Relaxed structures: Cs2HfCl6

Films of Cs2HfCl6 with (111) faces were cut to different thicknesses. Each has the bulk's composition, and bare surfaces. Indices refer to the conventional cell of the ordered crystal (Fm-3m). The in-plane lattice was held at the bulk's, and all atoms relaxed.

Cs2HfCl6 (Fm-3m), relaxed in PBEsol (GPAW):
{"group": "Fm-3m", "cell": {"a": 10.303}, "sites": [["Cl", "24e", 0, 0, 0.2374], ["Cs", "8c", 0.25, 0.25, 0.25], ["Hf", "4a", 0, 0, 0]]}

The (111) surface of Cs2HfCl6 (Fm-3m), 6.0 Å film, relaxed in PBEsol (GPAW):
9
Lattice="7.2842 0 0 -3.6421 6.3083 0 0 0 15.9831" pbc="T T F"
Cs 0 0 6.647
Cl -1.736 3.203 6.584
Cl 1.736 3.203 6.584
Cl 0 6.21 6.584
Hf 0 4.206 7.992
Cs 3.642 2.103 9.336
Cl 0 2.201 9.399
Cl -1.736 5.208 9.399
Cl 1.736 5.208 9.399

The (111) surface of Cs2HfCl6 (Fm-3m), 11.9 Å film, relaxed in PBEsol (GPAW):
18
Lattice="7.2842 0 0 -3.6421 6.3083 0 0 0 21.9493" pbc="T T F"
Cs 0 0 6.646
Cl -1.747 3.197 6.558
Cl 1.747 3.197 6.558
Cl 0 6.222 6.558
Hf 0 4.206 7.924
Cl 0 2.22 9.378
Cl -1.719 5.198 9.378
Cl 1.719 5.198 9.378
Cs 3.642 2.103 9.502
Cs 0 4.206 12.448
Cl 1.923 1.11 12.571
Cl 5.361 1.11 12.571
Cl 3.642 4.088 12.571
Hf 3.642 2.103 14.025
Cs 0 0 15.303
Cl 3.642 0.086 15.391
Cl 1.896 3.111 15.391
Cl 5.389 3.111 15.391

The (111) surface of Cs2HfCl6 (Fm-3m), 17.9 Å film, relaxed in PBEsol (GPAW):
27
Lattice="7.2842 0 0 -3.6421 6.3083 0 0 0 27.9155" pbc="T T F"
Cl -1.746 3.197 6.539
Cl 1.746 3.197 6.539
Cl 0 6.222 6.539
Cs 0 0 6.629
Hf 0 4.206 7.907
Cl 0 2.22 9.36
Cl -1.719 5.198 9.36
Cl 1.719 5.198 9.36
Cs 3.642 2.103 9.476
Cs 0 4.206 12.436
Cl 1.912 1.104 12.544
Cl 5.372 1.104 12.544
Cl 3.642 4.1 12.544
Hf 3.642 2.103 13.958
Cl 3.642 0.105 15.371
Cl 1.912 3.101 15.371
Cl 5.372 3.101 15.371
Cs 0 0 15.48
Cs 3.642 2.103 18.439
Cl 0 1.985 18.556
Cl -1.923 5.316 18.556
Cl 1.923 5.316 18.556
Hf 0 0 20.009
Cs 0 4.206 21.287
Cl 1.746 1.008 21.376
Cl 5.538 1.008 21.376
Cl 3.642 4.292 21.376
